Relaxed structures: HfTiSiGe

Films of HfTiSiGe with (010) faces were cut to different thicknesses. Each has the bulk's composition, and bare surfaces. Indices refer to the conventional cell of the ordered crystal (P21/m). The in-plane lattice was held at the bulk's, and all atoms relaxed.

HfTiSiGe (P21/m), relaxed in PBEsol (VASP):
{"group": "P2_1/m", "cell": {"a": 5.156, "b": 3.68, "c": 7.273, "beta": 110.38}, "sites": [["Ge", "2e", 0.1871, 0.75, 0.5351], ["Hf", "2e", 0.2942, 0.25, 0.8261], ["Si", "2e", 0.1584, 0.75, 0.0438], ["Ti", "2e", 0.2785, 0.25, 0.3103]]}

The (010) surface of HfTiSiGe (P21/m), 3.7 Å film, relaxed in r2SCAN (VASP):
8
Lattice="7.3386 0.0035 0 -1.8094 4.8526 0 0 0 14.8401" pbc="T T F"
Ge 5.171 1.6 6.29
Si 1.443 1.536 6.362
Hf 1.488 4.444 6.612
Ti 5.18 4.49 6.775
Ti 3.298 2.302 8.065
Hf -0.349 2.345 8.228
Si 1.505 0.4 8.478
Ge 5.116 0.339 8.55

The (010) surface of HfTiSiGe (P21/m), 3.7 Å film, relaxed in PBEsol (VASP):
8
Lattice="7.2728 0 0 -1.7956 4.8337 0 0 0 14.8401" pbc="T T F"
Ge 5.144 1.574 6.285
Si 1.413 1.511 6.353
Hf 1.47 4.395 6.597
Ti 5.127 4.43 6.836
Ti 3.271 2.33 8.004
Hf -0.345 2.365 8.243
Si 1.508 0.415 8.487
Ge 5.049 0.352 8.555

The (010) surface of HfTiSiGe (P21/m), 5.5 Å film, relaxed in r2SCAN (VASP):
12
Lattice="7.3386 0.0035 0 -1.8094 4.8526 0 0 0 16.6802" pbc="T T F"
Ge 5.132 1.724 6.285
Si 1.469 1.655 6.378
Hf 1.467 4.462 6.609
Ti 5.209 4.48 6.71
Ge 5.168 0.188 8.34
Si 1.462 0.296 8.34
Hf -0.36 2.443 8.34
Ti 3.302 2.365 8.34
Ti 5.209 4.48 9.97
Hf 1.467 4.462 10.071
Si 1.469 1.655 10.302
Ge 5.132 1.724 10.395

The (010) surface of HfTiSiGe (P21/m), 5.5 Å film, relaxed in PBEsol (VASP):
12
Lattice="7.2728 0 0 -1.7956 4.8337 0 0 0 16.6802" pbc="T T F"
Ge 5.075 1.725 6.284
Si 1.456 1.647 6.378
Hf 1.456 4.419 6.615
Ti 5.162 4.432 6.729
Ge 5.125 0.211 8.34
Si 1.452 0.31 8.34
Ti 3.269 2.376 8.34
Hf -0.356 2.451 8.34
Ti 5.162 4.432 9.951
Hf 1.456 4.419 10.065
Si 1.456 1.647 10.302
Ge 5.075 1.725 10.396

The (010) surface of HfTiSiGe (P21/m), 7.4 Å film, relaxed in r2SCAN (VASP):
16
Lattice="7.3386 0.0035 0 -1.8094 4.8526 0 0 0 18.5203" pbc="T T F"
Ge 5.131 1.595 6.307
Si 1.476 1.548 6.384
Hf 1.466 4.371 6.613
Ti 5.22 4.399 6.688
Ti 3.265 2.262 8.264
Hf -0.336 2.363 8.274
Ge 5.199 0.05 8.36
Si 1.447 0.187 8.367
Si 1.501 1.749 10.153
Ge 5.088 1.889 10.161
Hf 1.475 4.425 10.247
Ti 5.213 4.53 10.256
Ti 3.258 2.393 11.832
Hf -0.327 2.418 11.907
Si 1.473 0.387 12.136
Ge 5.156 0.344 12.213

The (010) surface of HfTiSiGe (P21/m), 7.4 Å film, relaxed in PBEsol (VASP):
16
Lattice="7.2728 0 0 -1.7956 4.8337 0 0 0 18.5203" pbc="T T F"
Ge 5.079 1.59 6.314
Si 1.461 1.531 6.387
Hf 1.456 4.328 6.62
Ti 5.167 4.354 6.699
Ti 3.237 2.26 8.264
Hf -0.337 2.356 8.276
Ge 5.155 0.054 8.364
Si 1.431 0.184 8.367
Si 1.49 1.742 10.153
Ge 5.039 1.873 10.156
Hf 1.462 4.404 10.244
Ti 5.161 4.5 10.256
Ti 3.231 2.406 11.821
Hf -0.33 2.432 11.901
Si 1.46 0.395 12.133
Ge 5.115 0.336 12.206
